Relaxed structures: TeSe2

In a sheet of TeSe2, one Se atom in 24 was replaced by P, S or Cl. All runs used one cell of 36 atoms, in which the atoms and the in-plane lattice relaxed.

A sheet of TeSe2, relaxed in PBEsol:
36
Lattice="0 -15.5777 0 15.4196 7.7888 0 0 0 14.8266" pbc="T T F"
Se 3.337 -13.291 6.512
Se 3.337 -9.397 6.512
Se 8.477 -9.397 6.512
Se 3.337 -5.502 6.512
Se 8.477 -5.502 6.512
Se 13.617 -5.502 6.512
Se 3.337 -1.608 6.512
Se 8.477 -1.608 6.512
Se 13.617 -1.608 6.512
Se 8.477 2.286 6.512
Se 13.617 2.286 6.512
Se 13.617 6.181 6.512
Te 0 -15.238 7.413
Te 0 -11.344 7.413
Te 5.14 -11.344 7.413
Te 0 -7.449 7.413
Te 5.14 -7.449 7.413
Te 10.28 -7.449 7.413
Te 0 -3.555 7.413
Te 5.14 -3.555 7.413
Te 10.28 -3.555 7.413
Te 5.14 0.34 7.413
Te 10.28 0.34 7.413
Te 10.28 4.234 7.413
Se 1.803 -13.291 8.315
Se 1.803 -9.397 8.315
Se 6.943 -9.397 8.315
Se 12.082 -9.397 8.315
Se 1.803 -5.502 8.315
Se 6.943 -5.502 8.315
Se 12.082 -5.502 8.315
Se 1.803 -1.608 8.315
Se 6.943 -1.608 8.315
Se 12.082 -1.608 8.315
Se 6.943 2.286 8.315
Se 12.082 2.286 8.315

P substituting for Se in a sheet of TeSe2, 1 in 24, relaxed in PBEsol:
36
Lattice="0.0008 -15.4771 0 15.4303 7.737 0 0 0 14.8266" pbc="T T F"
Se 3.301 -5.468 6.369
Se 3.302 -9.46 6.483
Se 8.483 -9.308 6.533
Se 8.496 -5.473 6.462
Se 13.683 -5.471 6.484
Se 8.476 -1.624 6.543
Se 13.651 -1.627 6.509
Se 3.314 -1.47 6.496
Se 13.597 2.268 6.513
Se 13.651 6.168 6.508
P 3.373 -13.207 6.644
Se 8.402 2.271 6.637
Te 5.134 -7.445 7.289
Te 5.15 -3.487 7.309
Te 0.041 -15.128 7.421
Te 0.047 -11.287 7.424
Te 0.01 -7.399 7.406
Te 10.337 -7.388 7.406
Te 0.015 -3.538 7.403
Te 10.335 -3.539 7.399
Te 10.243 0.34 7.434
Te 10.252 4.207 7.435
Te 5.013 -11.388 7.474
Te 5.01 0.465 7.492
Se 1.849 -5.468 8.23
Se 6.893 -5.477 8.194
Se 1.815 -9.313 8.316
Se 12.11 -9.342 8.3
Se 6.973 -9.162 8.326
Se 12.156 -5.466 8.296
Se 6.976 -1.783 8.347
Se 1.815 -1.626 8.318
Se 12.107 -1.599 8.296
Se 12.089 2.271 8.328
Se 1.889 -13.206 8.379
Se 6.911 2.284 8.48

S substituting for Se in a sheet of TeSe2, 1 in 24, relaxed in PBEsol:
36
Lattice="-0.0019 -15.5556 0 15.3824 7.7785 0 0 0 14.8266" pbc="T T F"
Se 3.317 -9.385 6.502
Se 8.447 -9.394 6.498
Se 3.319 -5.494 6.501
Se 8.446 -5.493 6.481
Se 13.602 -5.494 6.477
Se 3.317 -1.596 6.505
Se 8.448 -1.592 6.502
Se 13.594 -1.623 6.525
Se 8.438 2.282 6.541
Se 13.572 2.283 6.518
Se 13.593 6.19 6.521
S 3.365 -13.279 6.642
Te 0.027 -15.205 7.405
Te 0.029 -11.34 7.407
Te 5.108 -11.342 7.428
Te 5.111 -7.436 7.392
Te 10.246 -7.438 7.389
Te 5.122 -3.539 7.393
Te 10.249 -3.549 7.393
Te 10.251 0.338 7.421
Te 15.378 0.339 7.418
Te 5.097 0.364 7.431
Te 10.253 4.228 7.422
Te 15.379 4.23 7.417
Se 1.869 -13.275 8.293
Se 1.804 -9.381 8.322
Se 6.902 -9.422 8.294
Se 12.05 -9.375 8.318
Se 1.801 -5.495 8.318
Se 6.925 -5.492 8.295
Se 12.06 -5.496 8.275
Se 1.802 -1.613 8.323
Se 6.903 -1.575 8.298
Se 12.052 -1.619 8.321
Se 12.052 2.283 8.333
Se 6.919 2.285 8.358

Cl substituting for Se in a sheet of TeSe2, 1 in 24, spin-polarized, relaxed in PBEsol (doubtful: the result may have an error that comes from the set-up or the analysis):
36
Lattice="-0.0005 -15.5509 0 15.4292 7.7767 0 0 0 14.8266" pbc="T T F"
Cl 3.674 -13.264 6.054
Se 8.594 2.284 6.308
Se 8.468 -9.381 6.493
Se 3.299 -9.324 6.535
Se 3.3 -1.669 6.543
Se 8.467 -1.609 6.495
Se 13.62 -1.526 6.491
Se 13.701 2.284 6.535
Se 13.62 6.089 6.496
Se 8.44 -5.491 6.584
Se 13.608 -5.493 6.605
Se 3.31 -5.489 6.651
Te 5.204 -11.293 7.215
Te 5.217 0.317 7.223
Te 10.261 -7.446 7.448
Te 10.314 0.337 7.352
Te 10.308 4.231 7.353
Te 5.099 -7.427 7.47
Te 5.087 -3.551 7.475
Te 10.254 -3.536 7.45
Te 15.414 0.31 7.477
Te 15.408 4.254 7.481
Te 0.018 -15.167 7.557
Te 0.014 -11.37 7.559
Se 6.984 2.284 8.043
Se 6.899 -9.524 8.279
Se 12.096 -9.377 8.303
Se 12.098 -1.605 8.3
Se 6.901 -1.453 8.283
Se 12.085 2.28 8.272
Se 1.834 -9.424 8.393
Se 6.918 -5.501 8.393
Se 12.041 -5.495 8.378
Se 1.832 -1.561 8.399
Se 1.546 -13.269 8.529
Se 1.782 -5.496 8.457
